Relaxed structures: In7P3AsSb3

In In7P3AsSb3, one P atom in 9 (site 2 of 3) was replaced by Si or Ge. All runs used one cell of 42 atoms, in which the atoms and the lattice relaxed.

In7P3AsSb3 (Cm), relaxed in vdW-DF2 (VASP):
{"group": "Cm", "cell": {"a": 7.915, "b": 4.57, "c": 26.323, "beta": 95.76}, "sites": [["As", "2a", 0.1052, 0, 0.3162], ["In", "2a", 0.0779, 0.5, 0.7334], ["In", "2a", 0.1402, 0, 0.4212], ["In", "2a", 0.2085, 0.5, 0.1257], ["In", "2a", 0.2884, 0, 0.8643], ["In", "2a", 0.3588, 0.5, 0.577], ["In", "2a", 0.4271, 0, 0.2818], ["In", "2a", 0.4984, 0.5, 0.9948], ["P", "2a", 0.1751, 0.5, 0.025], ["P", "2a", 0.2544, 0, 0.7626], ["P", "2a", 0.4648, 0.5, 0.8935], ["Sb", "2a", 0.0399, 0.5, 0.6202], ["Sb", "2a", 0.3215, 0.5, 0.4649], ["Sb", "2a", 0.3897, 0, 0.1693]]}

Si substituting for P (site 2 of 3) in In7P3AsSb3 (Cm), 1 in 9, relaxed in r2SCAN (our DFT code):
42
Lattice="-6.5734 -3.7955 -0.0005 -6.5731 3.795 -0.001 2.188 -1.2633 -25.3341" pbc="T T T"
P -8.768 -0.006 -24.689
P -4.379 0.006 -24.688
P -0.01 0.006 -24.687
In -8.767 -0.003 -22.154
In -4.381 0.004 -22.154
In -0.005 0.003 -22.153
Sb -4.385 -2.528 -21.014
Sb -6.577 1.266 -21.015
Sb -2.193 1.266 -21.005
In -4.385 -2.525 -18.186
In -6.579 1.264 -18.187
In -2.19 1.264 -18.18
As -6.575 -1.263 -17.322
As -2.194 -1.265 -17.321
As -4.386 2.532 -17.339
In -6.574 -1.264 -14.681
In -2.192 -1.265 -14.68
In -4.384 2.531 -14.705
Sb -8.774 -0.004 -13.569
Sb -4.384 0.01 -13.569
Sb 0.004 -0.002 -13.568
In -8.784 -0.012 -10.749
In -4.382 0.022 -10.748
In 0.019 -0.011 -10.747
Sb -4.384 -2.503 -9.608
Sb -6.597 1.253 -9.609
Sb -2.171 1.253 -9.607
In -4.383 -2.536 -6.709
In -6.568 1.268 -6.709
In -2.196 1.268 -6.707
Si -4.383 2.53 -6.05
P -6.574 -1.265 -6.043
P -2.192 -1.265 -6.042
In -6.573 -1.265 -3.465
In -2.192 -1.265 -3.465
In -4.382 2.53 -3.477
P -8.757 0.004 -2.68
P -4.383 -0.009 -2.679
P -0.008 0.005 -2.679
In -8.757 0.004 -0.136
In -4.383 -0.009 -0.135
In -0.008 0.005 -0.135

Si substituting for P (site 2 of 3) in In7P3AsSb3 (Cm), 1 in 9, relaxed in PBEsol (our DFT code):
42
Lattice="-6.5388 -3.7745 -0.0005 -6.5393 3.7755 -0.001 2.1769 -1.2568 -25.2187" pbc="T T T"
P -8.723 -0.005 -24.587
P -4.356 0.007 -24.587
P -0.01 0.006 -24.586
In -8.721 -0.003 -22.063
In -4.358 0.004 -22.063
In -0.005 0.003 -22.062
Sb -4.361 -2.514 -20.92
Sb -6.542 1.259 -20.92
Sb -2.181 1.259 -20.909
In -4.361 -2.511 -18.104
In -6.545 1.257 -18.105
In -2.177 1.257 -18.096
As -4.362 2.518 -17.266
As -6.539 -1.256 -17.244
As -2.181 -1.259 -17.243
In -6.539 -1.257 -14.616
In -2.18 -1.259 -14.616
In -4.362 2.518 -14.645
Sb -8.728 -0.005 -13.498
Sb -4.359 0.011 -13.498
Sb 0.006 -0.003 -13.497
In -8.741 -0.011 -10.695
In -4.36 0.026 -10.695
In 0.02 -0.012 -10.694
Sb -6.565 1.246 -9.55
Sb -4.361 -2.487 -9.55
Sb -2.157 1.245 -9.549
In -4.36 -2.516 -6.671
In -6.54 1.26 -6.672
In -2.181 1.259 -6.67
P -6.54 -1.257 -6.016
P -2.181 -1.258 -6.016
Si -4.361 2.518 -6.025
In -4.36 2.517 -3.457
In -6.54 -1.257 -3.448
In -2.181 -1.258 -3.447
P -8.713 0.005 -2.674
P -4.36 -0.007 -2.673
P -0.007 0.004 -2.674
In -8.712 0.006 -0.136
In -4.36 -0.008 -0.136
In -0.009 0.005 -0.137

Si substituting for P (site 2 of 3) in In7P3AsSb3 (Cm), 1 in 9, relaxed in vdW-DF2 (VASP):
42
Lattice="-6.8435 -3.9494 -0.0008 -6.8449 3.9519 -0.0016 2.2769 -1.3146 -26.3565" pbc="T T T"
P -9.13 -0.003 -25.694
P -4.56 0.007 -25.693
P -0.01 0.006 -25.692
In -9.131 0 -23.071
In -4.564 0.006 -23.07
In -0.007 0.004 -23.069
Sb -4.567 -2.629 -21.891
Sb -6.85 1.32 -21.892
Sb -2.285 1.319 -21.882
In -4.568 -2.627 -18.941
In -6.853 1.32 -18.942
In -2.284 1.319 -18.934
As -6.848 -1.312 -18.025
As -2.287 -1.314 -18.024
As -4.57 2.638 -18.04
In -6.847 -1.313 -15.271
In -2.285 -1.315 -15.27
In -4.569 2.638 -15.292
Sb -9.136 0 -14.115
Sb -4.566 0.011 -14.114
Sb 0.001 0 -14.113
In -9.148 -0.008 -11.168
In -4.566 0.025 -11.167
In 0.017 -0.01 -11.165
Sb -4.565 -2.605 -9.988
Sb -6.87 1.306 -9.989
Sb -2.262 1.306 -9.988
In -4.562 -2.645 -6.96
In -6.833 1.324 -6.961
In -2.292 1.323 -6.959
P -6.843 -1.316 -6.267
P -2.28 -1.317 -6.266
Si -4.563 2.634 -6.264
In -6.842 -1.317 -3.596
In -2.279 -1.318 -3.595
In -4.561 2.633 -3.602
P -9.115 0.006 -2.781
P -4.561 -0.01 -2.78
P -0.007 0.004 -2.78
In -9.116 0.006 -0.151
In -4.562 -0.009 -0.15
In -0.007 0.004 -0.15

Si substituting for P (site 2 of 3) in In7P3AsSb3 (Cm), 1 in 9, relaxed in HSE06 (our DFT code):
42
Lattice="-6.5632 -3.7883 -0.0001 -6.564 3.7897 -0.0001 2.1877 -1.2631 -25.3161" pbc="T T T"
P -8.752 -0.006 -24.661
P -4.37 0.004 -24.661
P -0.006 0.003 -24.661
In -8.752 -0.003 -22.128
In -4.373 0.003 -22.127
In -0.002 0.001 -22.128
Sb -4.375 -2.524 -21.003
Sb -6.565 1.263 -21.003
Sb -2.187 1.263 -20.995
In -4.376 -2.522 -18.186
In -6.567 1.262 -18.186
In -2.185 1.262 -18.18
As -6.562 -1.262 -17.312
As -2.188 -1.264 -17.312
As -4.377 2.527 -17.328
In -6.563 -1.261 -14.674
In -2.188 -1.263 -14.674
In -4.377 2.527 -14.698
Sb -8.758 -0.004 -13.562
Sb -4.375 0.009 -13.562
Sb 0.006 -0.004 -13.562
In -8.772 -0.01 -10.749
In -4.376 0.023 -10.749
In 0.019 -0.011 -10.749
Sb -4.375 -2.499 -9.603
Sb -2.165 1.25 -9.603
Sb -6.586 1.25 -9.603
In -4.376 -2.529 -6.701
In -6.561 1.266 -6.701
In -2.191 1.265 -6.701
P -6.564 -1.262 -6.035
P -2.188 -1.263 -6.035
Si -4.376 2.527 -6.043
In -6.564 -1.262 -3.457
In -2.188 -1.263 -3.457
In -4.376 2.527 -3.469
P -8.743 0.006 -2.671
P -4.376 -0.009 -2.671
P -0.008 0.005 -2.671
In -8.743 0.006 -0.128
In -4.376 -0.009 -0.128
In -0.008 0.005 -0.129

Ge substituting for P (site 2 of 3) in In7P3AsSb3 (Cm), 1 in 9, relaxed in r2SCAN (our DFT code):
42
Lattice="-6.5806 -3.7997 -0.0007 -6.5802 3.7991 -0.0014 2.1894 -1.264 -25.3354" pbc="T T T"
P -8.779 -0.007 -24.686
P -4.384 0.007 -24.685
P -0.011 0.007 -24.684
In -8.777 -0.003 -22.151
In -4.386 0.004 -22.15
In -0.006 0.003 -22.149
Sb -4.39 -2.53 -21.014
Sb -6.585 1.267 -21.015
Sb -2.196 1.268 -21.004
In -4.39 -2.527 -18.186
In -6.587 1.266 -18.186
In -2.193 1.266 -18.178
As -6.583 -1.264 -17.323
As -2.197 -1.266 -17.322
As -4.391 2.535 -17.344
In -6.581 -1.265 -14.681
In -2.195 -1.267 -14.68
In -4.39 2.534 -14.709
Sb -8.785 -0.005 -13.575
Sb -4.389 0.012 -13.575
Sb 0.004 -0.003 -13.573
In -8.795 -0.012 -10.754
In -4.387 0.024 -10.754
In 0.019 -0.011 -10.752
Sb -4.389 -2.504 -9.619
Sb -6.607 1.253 -9.62
Sb -2.172 1.254 -9.617
In -4.388 -2.511 -6.724
In -6.6 1.256 -6.724
In -2.175 1.256 -6.722
Ge -4.388 2.533 -6.066
P -6.581 -1.266 -6.038
P -2.194 -1.266 -6.038
In -6.581 -1.266 -3.459
In -2.194 -1.267 -3.458
In -4.386 2.532 -3.459
P -8.764 0.006 -2.674
P -4.387 -0.012 -2.673
P -0.01 0.006 -2.673
In -8.765 0.005 -0.128
In -4.387 -0.011 -0.128
In -0.01 0.006 -0.128

Ge substituting for P (site 2 of 3) in In7P3AsSb3 (Cm), 1 in 9, relaxed in PBEsol (our DFT code):
42
Lattice="-6.5464 -3.7789 -0.0007 -6.547 3.7799 -0.0013 2.1785 -1.2578 -25.2238" pbc="T T T"
P -8.734 -0.006 -24.587
P -4.361 0.008 -24.587
P -0.012 0.007 -24.586
In -8.732 -0.003 -22.063
In -4.363 0.005 -22.062
In -0.006 0.003 -22.061
Sb -4.367 -2.516 -20.923
Sb -6.551 1.261 -20.924
Sb -2.184 1.261 -20.911
In -4.366 -2.513 -18.107
In -6.553 1.259 -18.107
In -2.179 1.258 -18.097
As -4.368 2.522 -17.273
As -6.547 -1.257 -17.247
As -2.184 -1.26 -17.247
In -4.368 2.522 -14.652
In -6.546 -1.258 -14.618
In -2.183 -1.26 -14.617
Sb -8.741 -0.006 -13.508
Sb -4.365 0.014 -13.507
Sb 0.007 -0.004 -13.506
In -8.754 -0.012 -10.704
In -4.366 0.028 -10.703
In 0.021 -0.012 -10.702
Sb -4.366 -2.488 -9.564
Sb -6.575 1.246 -9.565
Sb -2.158 1.246 -9.563
In -4.366 -2.49 -6.688
In -6.573 1.247 -6.688
In -2.159 1.246 -6.686
P -6.548 -1.258 -6.012
P -2.183 -1.259 -6.011
Ge -4.366 2.521 -6.039
In -6.547 -1.258 -3.442
In -2.183 -1.259 -3.441
In -4.365 2.52 -3.435
P -8.721 0.007 -2.667
P -4.365 -0.01 -2.666
P -0.01 0.006 -2.667
In -8.72 0.006 -0.128
In -4.365 -0.01 -0.128
In -0.01 0.006 -0.129

Ge substituting for P (site 2 of 3) in In7P3AsSb3 (Cm), 1 in 9, relaxed in vdW-DF2 (VASP):
42
Lattice="-6.8574 -3.9574 -0.001 -6.8589 3.96 -0.002 2.2806 -1.3167 -26.3662" pbc="T T T"
P -9.15 -0.005 -25.694
P -4.569 0.009 -25.693
P -0.013 0.007 -25.692
In -9.15 -0.001 -23.07
In -4.573 0.007 -23.069
In -0.008 0.005 -23.067
Sb -4.576 -2.634 -21.897
Sb -6.864 1.323 -21.898
Sb -2.29 1.322 -21.885
In -4.578 -2.631 -18.945
In -6.868 1.322 -18.946
In -2.289 1.321 -18.936
As -4.58 2.644 -18.051
As -6.863 -1.314 -18.032
As -2.292 -1.317 -18.031
In -6.862 -1.314 -15.275
In -2.291 -1.317 -15.274
In -4.58 2.644 -15.303
Sb -9.158 -0.001 -14.131
Sb -4.576 0.014 -14.13
Sb 0.001 -0.001 -14.129
In -9.168 -0.008 -11.182
In -4.576 0.026 -11.181
In 0.017 -0.01 -11.18
Sb -4.575 -2.608 -10.011
Sb -6.886 1.308 -10.012
Sb -2.265 1.308 -10.011
In -4.571 -2.603 -6.985
In -6.889 1.303 -6.986
In -2.255 1.302 -6.985
P -6.857 -1.318 -6.262
P -2.285 -1.32 -6.261
Ge -4.572 2.64 -6.297
In -6.856 -1.319 -3.587
In -2.284 -1.32 -3.586
In -4.57 2.638 -3.577
P -9.129 0.008 -2.77
P -4.57 -0.016 -2.769
P -0.011 0.007 -2.769
In -9.132 0.007 -0.137
In -4.571 -0.012 -0.136
In -0.01 0.006 -0.137

Ge substituting for P (site 2 of 3) in In7P3AsSb3 (Cm), 1 in 9, relaxed in HSE06 (our DFT code):
42
Lattice="-6.5715 -3.7928 -0.0002 -6.5726 3.7947 -0.0004 2.1896 -1.2642 -25.3068" pbc="T T T"
P -8.764 -0.007 -24.647
P -4.375 0.006 -24.647
P -0.008 0.005 -24.646
In -8.764 -0.002 -22.112
In -4.379 0.004 -22.111
In -0.003 0.002 -22.111
Sb -4.382 -2.527 -20.995
Sb -6.574 1.265 -20.996
Sb -2.191 1.265 -20.986
In -4.382 -2.524 -18.18
In -6.577 1.264 -18.18
In -2.188 1.263 -18.173
As -6.571 -1.263 -17.306
As -2.191 -1.265 -17.306
As -4.383 2.531 -17.326
In -6.572 -1.262 -14.668
In -2.192 -1.265 -14.668
In -4.384 2.531 -14.695
Sb -8.771 -0.004 -13.563
Sb -4.381 0.01 -13.563
Sb 0.007 -0.004 -13.563
In -8.784 -0.009 -10.749
In -4.383 0.024 -10.748
In 0.018 -0.01 -10.749
Sb -4.381 -2.501 -9.611
Sb -6.596 1.252 -9.611
Sb -2.167 1.251 -9.611
In -4.382 -2.503 -6.715
In -6.595 1.254 -6.715
In -2.17 1.253 -6.715
Ge -4.382 2.53 -6.056
P -6.572 -1.263 -6.029
P -2.191 -1.264 -6.029
In -6.572 -1.263 -3.45
In -2.191 -1.264 -3.45
In -4.382 2.53 -3.448
P -8.752 0.008 -2.663
P -4.381 -0.012 -2.663
P -0.011 0.006 -2.663
In -8.753 0.007 -0.119
In -4.381 -0.011 -0.119
In -0.01 0.005 -0.12
